Relaxed structures from a DFT study of interstitial Ru in As2Se3 (P21/c)

They can include metastable forms and reference structures, such as a clean host or a free molecule. Learned potentials proposed many of the starting structures, and made any amorphous part.

A periodic cell (As24RuSe36, charge +2), relaxed in r2SCAN+rVV10 with forces of up to 0.13 eV/Å left:
61
Lattice="0 9.9959 0 0.1042 0 12.0943 12.9675 0 0.0064" pbc="T T T"
Ru 2.164 0 0.005
As 3.748 6.609 0.119
As 12.492 6.798 0.13
As 8.046 6.773 0.164
Se 4.274 8.835 0.936
Se 8.704 8.823 1.195
Se 0.315 8.858 1.291
Se 2.086 2.065 1.437
Se 6.237 1.999 1.453
Se 10.579 1.987 1.492
Se 6.376 6.066 1.825
Se 2.322 5.806 1.901
Se 11.023 6.016 1.871
As 10.265 8.088 2.875
As 5.82 8.157 2.865
As 1.831 7.909 2.986
As 0.41 2.88 3.222
As 4.857 3.034 3.196
As 9.215 3.039 3.215
Se 12.913 0.748 4.221
Se 4.26 0.919 4.194
Se 8.599 0.933 4.211
Se 0.331 6.989 4.634
Se 8.899 7.007 4.567
Se 4.58 7.06 4.613
Se 1.977 3.767 4.835
Se 6.431 3.836 4.842
Se 10.875 3.768 4.846
As 2.704 1.736 5.876
As 11.394 1.676 5.912
As 7.088 1.802 5.913
As 10.314 8.19 6.191
As 1.727 8.253 6.228
As 6.004 8.314 6.195
Se 2.455 6.221 7.267
Se 6.524 6.226 7.266
Se 10.964 6.157 7.27
Se 12.819 2.928 7.496
Se 4.101 3 7.469
Se 8.498 2.984 7.541
Se 0.171 9.069 7.911
Se 8.799 9.051 7.896
Se 4.486 9.238 7.889
As 8.182 6.95 8.9
As 12.543 6.953 8.914
As 4.018 7.107 8.885
As 2.6 2.08 9.116
As 11.577 1.831 9.243
As 7.132 1.896 9.228
Se 6.377 3.959 10.249
Se 2.106 4.182 10.203
Se 11.021 3.919 10.287
Se 6.818 8.004 10.621
Se 2.343 7.927 10.671
Se 11.162 7.99 10.655
Se 4.118 1.131 10.808
Se 8.696 1.174 10.911
Se 0.156 1.154 11.165
As 4.897 3.19 11.986
As 9.351 3.218 11.952
As 0.681 3.379 11.986

A periodic cell (As24RuSe36, charge +4), relaxed in r2SCAN+rVV10 with forces of up to 0.14 eV/Å left:
61
Lattice="0 9.9959 0 0.1042 0 12.0943 12.9675 0 0.0064" pbc="T T T"
Ru 2.164 0.014 0.015
As 12.493 6.825 0.135
As 3.725 6.667 0.159
As 8.016 6.805 0.16
Se 3.953 8.842 1.247
Se 8.646 8.834 1.233
Se 0.32 8.868 1.331
Se 6.231 1.94 1.431
Se 2.094 2.099 1.449
Se 10.655 1.947 1.456
Se 6.324 6.009 1.808
Se 2.271 5.731 1.888
Se 11 6.049 1.858
As 10.239 8.102 2.889
As 1.812 7.798 3.021
As 6.015 8.006 3.009
As 0.401 2.907 3.232
As 4.883 2.984 3.203
As 9.271 2.997 3.187
Se 12.939 0.755 4.212
Se 4.276 0.882 4.214
Se 8.67 0.895 4.211
Se 8.846 7.031 4.583
Se 0.297 6.97 4.712
Se 4.618 7.012 4.665
Se 1.987 3.784 4.837
Se 6.496 3.788 4.824
Se 10.896 3.767 4.822
As 2.721 1.748 5.872
As 11.41 1.657 5.875
As 7.157 1.761 5.91
As 10.247 8.249 6.215
As 1.716 8.278 6.253
As 5.992 8.358 6.254
Se 2.448 6.242 7.288
Se 6.497 6.249 7.309
Se 10.917 6.224 7.303
Se 4.141 3.055 7.415
Se 8.556 2.973 7.545
Se 12.786 3.001 7.461
Se 0.156 9.138 7.907
Se 8.732 9.099 7.917
Se 4.466 9.264 7.918
As 8.131 7 8.945
As 12.524 7.035 8.927
As 4.037 7.112 8.893
As 11.405 1.997 9.126
As 2.62 2.222 9.098
As 7.166 1.903 9.241
Se 2.167 4.29 10.234
Se 6.415 3.961 10.273
Se 11.076 3.998 10.318
Se 2.339 7.927 10.675
Se 6.758 8.06 10.678
Se 11.171 8.072 10.699
Se 4.113 1.154 10.791
Se 0.467 1.186 10.886
Se 8.761 1.177 10.896
As 4.915 3.194 11.994
As 9.394 3.203 11.974
As 0.71 3.363 11.962

A periodic cell (As24RuSe36, charge +4, net moment 2 μB), relaxed in r2SCAN+rVV10 with forces of up to 0.14 eV/Å left:
61
Lattice="0 9.9959 0 0.1042 0 12.0943 12.9675 0 0.0064" pbc="T T T"
Ru 2.171 0.014 0.012
As 3.725 6.615 0.125
As 8.009 6.795 0.178
As 12.493 6.874 0.165
Se 4.153 8.816 1.06
Se 8.621 8.84 1.237
Se 6.248 1.977 1.441
Se 2.103 2.058 1.438
Se 0.319 8.894 1.366
Se 10.637 1.97 1.472
Se 6.305 6.028 1.809
Se 2.29 5.766 1.898
Se 11.005 6.057 1.876
As 5.889 8.076 2.928
As 10.215 8.118 2.893
As 1.857 7.845 3.036
As 4.868 2.996 3.202
As 9.287 3.034 3.191
As 0.353 2.935 3.311
Se 4.272 0.888 4.211
Se 8.684 0.951 4.225
Se 12.93 0.755 4.253
Se 4.57 7.029 4.632
Se 8.874 7.014 4.597
Se 0.309 7.003 4.677
Se 6.453 3.83 4.828
Se 11.027 3.773 4.78
Se 1.991 3.787 4.854
As 2.715 1.735 5.877
As 11.425 1.673 5.936
As 7.126 1.806 5.899
As 10.279 8.212 6.224
As 1.721 8.284 6.244
As 5.977 8.345 6.192
Se 2.446 6.232 7.265
Se 6.381 6.247 7.35
Se 10.946 6.192 7.306
Se 4.127 3.014 7.445
Se 8.531 3.003 7.525
Se 12.836 2.984 7.495
Se 0.161 9.124 7.91
Se 8.718 9.056 7.9
Se 4.473 9.258 7.878
As 4.082 7.079 8.813
As 8.116 6.978 8.946
As 12.538 7.018 8.931
As 2.581 2.17 9.087
As 7.192 1.897 9.229
As 11.523 1.93 9.202
Se 2.147 4.249 10.223
Se 6.396 3.946 10.262
Se 11.097 3.976 10.322
Se 2.334 7.958 10.69
Se 6.768 8.042 10.665
Se 11.156 8.037 10.69
Se 4.128 1.126 10.751
Se 8.781 1.183 10.891
Se 0.274 1.201 11.066
As 4.904 3.145 11.975
As 9.398 3.22 11.961
As 0.715 3.399 11.998

A periodic cell (As24RuSe36), relaxed in r2SCAN+rVV10 with forces of up to 0.25 eV/Å left:
61
Lattice="0 9.9959 0 0.1042 0 12.0943 12.9675 0 0.0064" pbc="T T T"
As 3.848 6.09 0.034
As 8.209 6.704 0.169
As 12.511 7.114 0.327
Ru 1.931 7.518 0.609
Se 4.32 8.4 0.849
Se 8.807 8.796 1.167
Se 0.035 9.282 1.288
Se 6.291 1.837 1.498
Se 1.895 2.009 1.514
Se 10.581 2.081 1.513
Se 6.749 5.871 1.923
Se 11.08 6.016 1.943
Se 2.65 5.55 1.961
As 5.865 7.965 2.763
As 10.283 8.087 2.935
As 1.615 8.359 2.875
As 4.884 2.939 3.175
As 0.553 3.103 3.24
As 9.113 3.057 3.201
Se 4.275 0.865 4.235
Se 8.593 0.929 4.223
Se 12.83 1.034 4.293
Se 0.296 7.046 4.451
Se 4.555 6.995 4.538
Se 8.854 7.057 4.597
Se 2.168 3.819 4.887
Se 6.388 3.797 4.863
Se 10.621 3.939 4.873
As 2.769 1.759 5.945
As 7.06 1.756 5.928
As 11.329 1.922 5.968
As 1.661 8.272 6.073
As 5.997 8.233 6.162
As 10.357 8.223 6.203
Se 6.607 6.188 7.249
Se 2.328 6.267 7.209
Se 11.065 6.204 7.256
Se 8.435 2.985 7.542
Se 12.784 3.112 7.54
Se 4.17 2.973 7.555
Se 0.077 9.181 7.704
Se 4.508 9.181 7.837
Se 8.856 9.055 7.944
As 8.265 6.906 8.868
As 12.732 7.082 8.873
As 3.729 7.197 8.98
As 11.371 2.097 9.241
As 7.094 1.883 9.254
As 2.74 1.954 9.257
Se 6.473 3.971 10.272
Se 2.225 4.095 10.279
Se 10.76 4.168 10.298
Se 2.121 8.409 10.331
Se 6.868 7.836 10.636
Se 11.253 8.012 10.611
Se 4.249 1.054 10.924
Se 8.703 1.156 10.916
Se 12.938 1.315 10.902
As 5.008 3.062 11.989
As 9.255 3.231 11.978
As 0.675 3.322 12.001

A periodic cell (As24RuSe36, net moment 2 μB), relaxed in r2SCAN+rVV10 with forces of up to 0.13 eV/Å left:
61
Lattice="0 9.9959 0 0.1042 0 12.0943 12.9675 0 0.0064" pbc="T T T"
As 4.017 6.261 0.113
As 8.222 6.736 0.173
As 12.461 6.844 0.19
Ru 1.896 7.451 0.607
Se 4.46 8.507 1.001
Se 8.826 8.821 1.182
Se 12.897 9.1 1.208
Se 6.284 1.861 1.498
Se 1.887 2.01 1.498
Se 10.59 2.089 1.5
Se 2.625 5.554 1.899
Se 6.802 5.854 1.949
Se 11.008 5.961 1.951
As 6.022 7.972 2.821
As 10.315 8.065 2.926
As 1.518 8.413 2.855
As 4.876 2.948 3.178
As 0.534 3.083 3.234
As 9.132 3.065 3.199
Se 4.259 0.874 4.226
Se 8.608 0.939 4.222
Se 12.829 1.009 4.273
Se 0.303 7.036 4.446
Se 4.6 7.007 4.542
Se 8.871 7.062 4.607
Se 2.143 3.815 4.889
Se 6.381 3.784 4.875
Se 10.65 3.925 4.871
As 7.07 1.749 5.932
As 2.751 1.754 5.943
As 11.339 1.908 5.962
As 1.675 8.258 6.076
As 5.976 8.218 6.198
As 10.346 8.263 6.19
Se 11.035 6.225 7.223
Se 2.316 6.261 7.221
Se 6.57 6.175 7.284
Se 4.161 2.967 7.547
Se 8.436 2.989 7.542
Se 12.789 3.11 7.531
Se 0.095 9.187 7.699
Se 8.818 9.049 7.923
Se 4.462 9.156 7.859
As 8.243 6.911 8.883
As 12.637 7.105 8.857
As 3.717 7.167 9.012
As 11.38 2.101 9.24
As 7.097 1.897 9.263
As 2.738 1.956 9.26
Se 6.482 3.993 10.269
Se 2.257 4.102 10.273
Se 10.755 4.183 10.279
Se 2.132 8.402 10.379
Se 6.884 7.891 10.648
Se 11.19 8.067 10.564
Se 4.271 1.083 10.929
Se 8.709 1.177 10.923
Se 12.927 1.308 10.905
As 5.007 3.093 11.985
As 0.684 3.32 11.969
As 9.263 3.256 11.974

A periodic cell (As24RuSe36, charge -2), relaxed in r2SCAN+rVV10 with forces of up to 0.14 eV/Å left:
61
Lattice="0 9.9959 0 0.1042 0 12.0943 12.9675 0 0.0064" pbc="T T T"
As 3.769 6.265 0.194
As 8.296 6.754 0.173
Ru 1.608 7.495 0.587
Se 4.422 8.471 1.035
Se 8.937 8.83 1.158
Se 12.826 9.213 1.359
Se 6.245 1.914 1.501
Se 2 1.986 1.506
Se 10.571 2.099 1.495
Se 11.086 5.925 1.825
Se 6.843 5.858 1.922
Se 2.458 5.616 2.021
As 6.05 7.964 2.785
As 10.612 8.074 2.758
As 1.484 8.4 2.842
As 4.844 2.988 3.2
As 0.619 3.091 3.192
As 9.135 3.098 3.2
Se 4.26 0.876 4.211
Se 8.598 0.951 4.191
Se 12.844 1.016 4.267
Se 0.256 7.001 4.471
Se 4.636 7.018 4.545
Se 8.839 7.069 4.558
Se 2.16 3.814 4.912
Se 6.375 3.797 4.894
Se 10.657 3.936 4.868
As 2.737 1.718 5.93
As 7.064 1.737 5.91
As 11.364 1.901 5.936
As 1.632 8.235 6.059
As 10.257 8.222 6.119
As 6.037 8.176 6.203
Se 10.954 6.227 7.227
Se 2.354 6.28 7.239
Se 6.514 6.163 7.371
Se 8.427 2.958 7.54
Se 4.131 2.926 7.553
Se 12.78 3.077 7.557
Se 13.012 9.187 7.662
Se 4.451 9.166 7.839
Se 8.781 9.059 7.917
As 12.614 7.106 8.825
As 8.242 6.939 8.912
As 3.674 7.237 9.076
As 11.389 1.983 9.237
As 2.727 1.856 9.255
As 7.051 1.903 9.258
Se 2.198 4.006 10.244
Se 10.716 4.079 10.218
Se 6.43 4.003 10.268
Se 1.999 8.438 10.367
Se 6.882 7.881 10.693
Se 11.277 7.903 10.658
Se 4.277 1.052 10.937
Se 8.626 1.146 10.936
Se 12.89 1.2 10.936
As 9.24 3.235 11.948
As 4.931 3.113 11.983
As 0.709 3.229 12.001
As 12.776 6.345 12.026

A periodic cell (As24RuSe36, charge -1, net moment 1 μB), relaxed in r2SCAN+rVV10:
61
Lattice="0 9.9959 0 0.1042 0 12.0943 12.9675 0 0.0064" pbc="T T T"
As 8.271 6.742 0.15
As 3.839 6.335 0.179
Ru 1.595 7.446 0.562
Se 4.465 8.508 1.083
Se 8.883 8.819 1.158
Se 0.085 9.23 1.317
Se 6.246 1.923 1.5
Se 1.966 2.036 1.506
Se 10.565 2.07 1.492
Se 11.056 5.939 1.826
Se 2.445 5.575 1.918
Se 6.846 5.87 1.928
As 6.069 7.97 2.83
As 10.464 8.057 2.828
As 1.604 8.342 2.881
As 4.849 2.992 3.199
As 0.554 3.067 3.216
As 9.139 3.074 3.2
Se 4.247 0.884 4.21
Se 8.586 0.938 4.194
Se 12.835 0.987 4.273
Se 0.245 7.023 4.462
Se 8.94 7.071 4.524
Se 4.642 6.991 4.557
Se 2.115 3.8 4.909
Se 6.379 3.804 4.891
Se 10.675 3.907 4.869
As 2.742 1.728 5.938
As 7.059 1.743 5.911
As 11.332 1.867 5.949
As 1.629 8.228 6.078
As 5.995 8.196 6.213
As 10.341 8.242 6.175
Se 2.308 6.244 7.235
Se 11.007 6.22 7.231
Se 6.584 6.173 7.319
Se 8.426 2.962 7.541
Se 4.133 2.938 7.555
Se 12.764 3.041 7.554
Se 13.023 9.197 7.692
Se 8.802 9.072 7.898
Se 4.444 9.161 7.855
As 8.264 6.941 8.897
As 12.628 7.121 8.864
As 3.648 7.204 9.045
As 11.361 1.969 9.238
As 2.728 1.883 9.263
As 7.044 1.9 9.251
Se 10.717 4.067 10.228
Se 2.188 4.029 10.25
Se 6.434 4.004 10.257
Se 1.996 8.411 10.369
Se 6.875 7.883 10.658
Se 11.246 7.992 10.657
Se 4.266 1.057 10.944
Se 8.618 1.14 10.929
Se 12.899 1.201 10.929
As 4.941 3.119 11.972
As 0.677 3.244 11.983
As 9.231 3.219 11.955
As 12.651 6.416 12.012

A periodic cell (As24RuSe36, charge +1, net moment 1 μB), relaxed in r2SCAN+rVV10 with forces of up to 0.13 eV/Å left:
61
Lattice="0 9.9959 0 0.1042 0 12.0943 12.9675 0 0.0064" pbc="T T T"
Ru 2.163 9.994 0.003
As 12.515 6.807 0.131
As 3.8 6.65 0.183
As 8.082 6.746 0.167
Se 4.3 8.837 1.078
Se 8.724 8.805 1.197
Se 0.297 8.891 1.272
Se 6.232 1.996 1.447
Se 2.051 2.078 1.39
Se 10.582 2.005 1.462
Se 2.314 5.832 1.915
Se 6.495 5.97 1.855
Se 11.042 6.027 1.874
As 5.942 8.074 2.898
As 10.29 8.093 2.886
As 1.818 7.949 2.976
As 0.437 2.899 3.194
As 4.852 3.028 3.184
As 9.2 3.042 3.184
Se 12.908 0.781 4.208
Se 4.256 0.912 4.179
Se 8.6 0.938 4.199
Se 0.322 7.002 4.633
Se 4.589 7.033 4.608
Se 8.931 7.015 4.587
Se 1.999 3.763 4.829
Se 6.423 3.819 4.846
Se 10.832 3.777 4.832
As 2.715 1.732 5.878
As 11.402 1.714 5.916
As 7.066 1.775 5.902
As 10.333 8.215 6.205
As 1.714 8.258 6.226
As 5.994 8.275 6.192
Se 2.432 6.229 7.277
Se 6.566 6.215 7.279
Se 10.973 6.172 7.265
Se 4.109 2.986 7.472
Se 8.465 2.975 7.521
Se 12.807 2.956 7.501
Se 8.797 9.046 7.909
Se 0.174 9.076 7.927
Se 4.488 9.206 7.902
As 8.197 6.945 8.93
As 12.546 6.96 8.926
As 3.995 7.089 8.912
As 2.611 2.04 9.128
As 7.109 1.895 9.223
As 11.454 1.914 9.209
Se 6.356 3.96 10.237
Se 2.118 4.158 10.189
Se 10.904 4.017 10.256
Se 2.379 7.911 10.716
Se 6.815 7.984 10.651
Se 11.166 7.992 10.663
Se 4.134 1.099 10.83
Se 8.674 1.183 10.914
Se 0.129 1.153 11.024
As 9.317 3.241 11.944
As 0.632 3.337 11.921
As 4.883 3.182 11.981

A periodic cell (As24RuSe36, charge +3, net moment 1 μB), relaxed in r2SCAN+rVV10 with forces of up to 0.17 eV/Å left:
61
Lattice="0 9.9959 0 0.1042 0 12.0943 12.9675 0 0.0064" pbc="T T T"
Ru 2.17 0.015 0.013
As 3.723 6.62 0.126
As 12.483 6.827 0.147
As 8.005 6.81 0.17
Se 4.162 8.83 1.035
Se 8.64 8.846 1.231
Se 0.324 8.868 1.326
Se 6.244 1.974 1.438
Se 10.636 1.963 1.481
Se 2.111 2.089 1.459
Se 6.313 6.05 1.815
Se 2.302 5.775 1.905
Se 11.006 6.048 1.881
As 5.87 8.103 2.928
As 10.237 8.119 2.884
As 1.845 7.864 3.023
As 0.418 2.902 3.235
As 4.889 3.024 3.198
As 9.265 3.022 3.202
Se 12.936 0.759 4.223
Se 4.28 0.916 4.204
Se 8.656 0.925 4.222
Se 4.579 7.041 4.641
Se 8.875 7.04 4.582
Se 0.315 6.992 4.663
Se 1.993 3.781 4.841
Se 6.479 3.829 4.832
Se 10.913 3.773 4.834
As 2.724 1.748 5.876
As 11.417 1.677 5.904
As 7.122 1.797 5.907
As 10.284 8.219 6.215
As 1.713 8.269 6.246
As 5.987 8.341 6.221
Se 2.445 6.235 7.28
Se 6.49 6.25 7.298
Se 10.922 6.192 7.301
Se 4.12 3.024 7.462
Se 8.535 2.972 7.538
Se 12.826 2.971 7.486
Se 0.153 9.098 7.917
Se 8.746 9.081 7.902
Se 4.471 9.252 7.906
As 8.139 6.991 8.934
As 12.517 6.99 8.933
As 4.016 7.113 8.89
As 2.592 2.151 9.102
As 7.172 1.895 9.237
As 11.538 1.905 9.202
Se 2.135 4.243 10.213
Se 6.398 3.95 10.264
Se 11.09 3.957 10.317
Se 2.325 7.929 10.671
Se 11.159 8.041 10.689
Se 6.767 8.051 10.653
Se 4.124 1.151 10.793
Se 8.76 1.176 10.9
Se 0.268 1.186 11.089
As 4.908 3.196 11.996
As 9.399 3.208 11.966
As 0.72 3.394 11.994

A periodic cell (As24RuSe36), relaxed in r2SCAN+rVV10 with forces of up to 0.28 eV/Å left:
61
Lattice="0 9.9959 0 0.1042 0 12.0943 12.9675 0 0.0064" pbc="T T T"
As 12.555 6.894 0.108
As 3.864 6.738 0.156
Ru 7.428 4.488 0.606
Se 8.472 8.462 1.189
Se 4.626 8.765 1.172
Se 0.221 8.927 1.184
Se 1.861 2.119 1.505
Se 6.18 2.171 1.457
Se 10.554 2.027 1.56
Se 2.282 5.968 1.849
Se 11.07 5.986 1.819
Se 6.173 5.575 2.287
As 1.788 8.106 2.84
As 10.261 8.053 2.756
As 6.11 7.938 2.892
As 9.076 3.064 3.243
As 0.494 3.155 3.247
As 4.743 3.05 3.311
Se 4.226 0.869 4.231
Se 8.559 0.911 4.245
Se 12.831 1.017 4.193
Se 9.042 7.014 4.585
Se 0.369 7.119 4.558
Se 4.501 7.13 4.648
Se 6.38 3.737 4.945
Se 2.087 3.852 4.926
Se 10.621 3.89 4.925
As 2.698 1.746 5.916
As 11.335 1.83 5.932
As 7.037 1.679 5.996
As 10.454 8.275 6.137
As 1.81 8.284 6.178
As 5.988 8.264 6.175
Se 6.677 6.19 7.146
Se 11.186 6.249 7.204
Se 2.377 6.226 7.268
Se 12.754 3.028 7.548
Se 4.105 2.916 7.562
Se 8.393 2.958 7.606
Se 8.897 9.088 7.811
Se 0.295 9.188 7.875
Se 4.555 9.099 7.966
As 8.318 6.934 8.758
As 3.997 6.962 8.918
As 12.689 7.091 8.907
As 2.626 1.929 9.241
As 11.348 2.002 9.255
As 7.063 1.925 9.367
Se 2.132 4.089 10.225
Se 10.73 4.122 10.245
Se 6.967 7.767 10.544
Se 6.484 4.138 10.558
Se 11.279 8.125 10.588
Se 2.599 7.976 10.65
Se 4.171 1.125 10.936
Se 8.6 1.054 10.935
Se 12.888 1.247 10.968
As 8.614 6.434 11.895
As 9.317 3.124 11.974
As 4.678 3.207 11.977
As 0.582 3.327 11.959

A periodic cell (As24RuSe36), relaxed in r2SCAN+rVV10 with forces of up to 0.16 eV/Å left:
61
Lattice="0 9.9959 0 0.1042 0 12.0943 12.9675 0 0.0064" pbc="T T T"
As 12.086 6.817 0.054
As 0.361 3.516 0.183
As 7.983 6.769 0.162
As 3.766 6.513 0.336
Se 0.054 8.747 1.109
Se 4.272 8.728 1.119
Se 8.61 8.84 1.191
Se 6.363 2.052 1.336
Se 2.13 2.229 1.415
Se 10.661 1.992 1.462
Se 6.509 5.937 1.933
Se 10.762 5.938 1.867
Se 2.212 5.862 2.066
As 1.564 8.041 2.878
As 5.854 8.078 2.864
As 10.192 8.075 2.871
As 4.963 3.019 3.1
As 9.266 3.03 3.183
As 0.731 3.051 3.209
Se 4.442 0.863 4.042
Se 0.094 0.893 4.135
Se 8.691 0.901 4.142
Se 0.152 7.041 4.59
Se 8.83 7.041 4.612
Se 4.48 7.054 4.613
Se 6.547 3.78 4.787
Se 2.335 3.74 4.878
Se 10.846 3.78 4.858
As 2.947 1.629 5.816
As 7.147 1.727 5.857
As 11.548 1.711 5.863
As 10.286 8.213 6.23
As 1.603 8.263 6.199
As 5.811 8.279 6.285
Se 2.071 6.124 7.228
Se 6.561 6.187 7.207
Se 10.93 6.144 7.276
Se 4.393 2.762 7.401
Se 13.014 2.929 7.399
Se 8.576 2.938 7.456
Se 0.112 9.135 7.895
Se 8.744 9.052 7.923
Se 4.233 8.952 8.006
As 3.757 6.638 8.833
As 8.095 6.934 8.91
As 12.382 7.029 9.01
As 2.784 1.929 9.087
As 11.742 1.929 9.24
As 7.224 1.962 9.225
Se 2.514 4.219 9.836
Se 11.251 4.168 10.133
Se 6.567 4.083 10.152
Se 6.669 7.939 10.63
Se 10.869 8.159 10.598
Ru 0.457 5.351 10.718
Se 2.194 7.284 10.737
Se 4.329 1.209 10.823
Se 8.914 1.31 10.848
Se 0.354 1.42 10.952
As 5.015 3.257 11.853
As 9.554 3.319 11.931

A periodic cell (As24RuSe36, net moment 2 μB), relaxed in r2SCAN+rVV10 with forces of up to 0.23 eV/Å left:
61
Lattice="0 9.9959 0 0.1042 0 12.0943 12.9675 0 0.0064" pbc="T T T"
As 3.857 6.752 0.206
As 12.517 6.799 0.17
Ru 7.428 4.572 0.515
Se 8.544 8.595 1.223
Se 4.57 8.806 1.204
Se 0.148 8.88 1.183
Se 6.241 2.348 1.372
Se 1.922 2.073 1.481
Se 10.612 1.928 1.581
Se 11.024 5.92 1.87
Se 2.28 5.969 1.9
Se 6.158 5.632 2.3
As 10.28 8.003 2.816
As 6.035 7.955 2.942
As 1.73 8.115 2.851
As 9.163 2.986 3.232
As 0.518 3.085 3.213
As 4.795 3.146 3.292
Se 4.317 0.924 4.174
Se 12.915 0.953 4.203
Se 8.587 0.866 4.256
Se 8.995 6.976 4.598
Se 0.337 7.108 4.587
Se 4.47 7.155 4.679
Se 2.099 3.835 4.888
Se 6.468 3.771 4.908
Se 10.703 3.817 4.913
As 2.768 1.749 5.874
As 11.406 1.77 5.933
As 7.051 1.701 5.972
As 10.422 8.235 6.147
As 1.731 8.298 6.224
As 5.965 8.291 6.209
Se 6.652 6.202 7.165
Se 11.09 6.202 7.233
Se 2.342 6.228 7.27
Se 4.142 2.94 7.542
Se 12.825 2.988 7.522
Se 8.443 2.953 7.569
Se 8.892 9.078 7.836
Se 0.186 9.122 7.929
Se 4.531 9.085 8.004
As 8.264 6.95 8.783
As 3.936 6.943 8.948
As 12.61 6.999 8.94
As 2.66 1.927 9.207
As 11.383 2.003 9.237
As 7.119 1.919 9.334
Se 2.109 4.07 10.199
Se 10.843 4.13 10.217
Se 6.478 4.125 10.407
Se 6.886 7.945 10.518
Se 2.55 7.953 10.677
Se 11.174 7.983 10.653
Se 4.201 1.144 10.915
Se 8.686 1.133 10.929
Se 12.937 1.194 10.924
As 4.691 3.277 11.877
As 9.389 3.209 11.994
As 0.596 3.255 11.953
As 8.345 6.651 11.96

A periodic cell (As24RuSe36, charge -1, net moment 1 μB), relaxed in r2SCAN+rVV10:
61
Lattice="0 9.9959 0 0.1042 0 12.0943 12.9675 0 0.0064" pbc="T T T"
As 3.887 6.19 0.125
As 8.228 6.735 0.173
As 12.498 6.872 0.213
Ru 1.831 7.472 0.588
Se 4.4 8.46 0.955
Se 8.834 8.806 1.196
Se 12.79 9.098 1.24
Se 6.292 1.869 1.5
Se 1.904 1.954 1.499
Se 10.6 2.097 1.503
Se 6.791 5.856 1.932
Se 2.6 5.544 1.966
Se 10.958 5.894 1.992
As 5.965 7.967 2.773
As 1.512 8.394 2.801
As 10.31 7.994 2.943
As 4.875 2.95 3.178
As 0.575 3.075 3.22
As 9.165 3.093 3.208
Se 4.278 0.869 4.228
Se 8.624 0.963 4.23
Se 12.853 1.006 4.288
Se 0.314 7.015 4.434
Se 4.585 7.012 4.536
Se 8.814 7.054 4.627
Se 2.171 3.8 4.891
Se 6.381 3.797 4.875
Se 10.697 3.922 4.874
As 2.765 1.735 5.947
As 7.078 1.76 5.931
As 11.366 1.901 5.976
As 1.681 8.253 6.035
As 5.997 8.224 6.175
As 10.311 8.259 6.18
Se 11.02 6.244 7.231
Se 2.336 6.277 7.215
Se 6.582 6.191 7.291
Se 8.445 2.999 7.545
Se 12.813 3.119 7.541
Se 4.167 2.953 7.555
Se 0.096 9.206 7.643
Se 4.487 9.168 7.84
Se 8.808 9.082 7.922
As 8.253 6.947 8.893
As 12.653 7.152 8.853
As 3.713 7.206 9.021
As 2.748 1.922 9.264
As 7.104 1.911 9.269
As 11.407 2.108 9.252
Se 6.474 4.003 10.278
Se 2.274 4.081 10.265
Se 10.78 4.195 10.288
Se 2.11 8.427 10.344
Se 11.207 8.11 10.53
Se 6.873 7.891 10.658
Se 4.288 1.058 10.927
Se 8.716 1.192 10.93
Se 12.931 1.311 10.929
As 4.997 3.084 11.987
As 0.735 3.321 11.996
As 9.282 3.272 11.978

A periodic cell (As24RuSe36, charge -2), relaxed in r2SCAN+rVV10 with forces of up to 0.12 eV/Å left:
61
Lattice="0 9.9959 0 0.1042 0 12.0943 12.9675 0 0.0064" pbc="T T T"
As 8.106 6.811 0.145
As 3.527 6.456 0.153
As 12.582 6.747 0.232
Se 4.746 9.067 1.068
Se 0.22 8.815 1.237
Se 8.87 8.836 1.169
Se 6.33 2.222 1.435
Se 1.976 1.874 1.469
Se 10.583 2.092 1.47
Se 2.001 5.522 1.74
Se 10.971 5.909 1.891
Se 6.613 6.078 1.939
Ru 3.739 7.266 2.424
As 10.415 8.035 2.862
As 5.995 8.279 2.856
As 1.879 8.513 3.036
As 0.592 2.988 3.153
As 4.856 3.115 3.155
As 9.213 3.128 3.208
Se 4.294 0.944 4.112
Se 12.883 0.902 4.237
Se 8.628 0.979 4.155
Se 0.369 7.105 4.509
Se 8.967 7.092 4.582
Se 4.161 6.607 4.835
Se 2.102 3.785 4.855
Se 6.391 3.833 4.872
Se 10.8 3.884 4.871
As 2.781 1.698 5.846
As 7.089 1.754 5.869
As 11.403 1.809 5.916
As 5.677 8.063 6.048
As 1.717 8.094 6.243
As 10.409 8.254 6.191
Se 6.65 6.203 7.226
Se 10.971 6.221 7.287
Se 4.177 2.894 7.468
Se 8.472 2.987 7.485
Se 12.849 2.967 7.532
Se 2.074 6.07 7.468
Se 8.785 9.158 7.813
Se 4.332 8.987 7.946
Se 0.142 9.11 7.905
As 8.226 7.068 8.86
As 3.719 6.924 9.04
As 12.515 7.043 9.002
As 2.794 1.827 9.171
As 7.091 1.963 9.217
As 11.433 1.955 9.242
Se 2.21 3.946 10.198
Se 6.447 4.092 10.168
Se 10.9 4.094 10.239
Se 6.774 7.996 10.627
Se 2.356 7.983 10.749
Se 11.092 7.999 10.71
Se 12.957 1.112 10.917
Se 4.378 1.151 10.854
Se 8.663 1.245 10.914
As 4.933 3.263 11.887
As 9.327 3.317 11.928
As 0.725 3.145 11.954
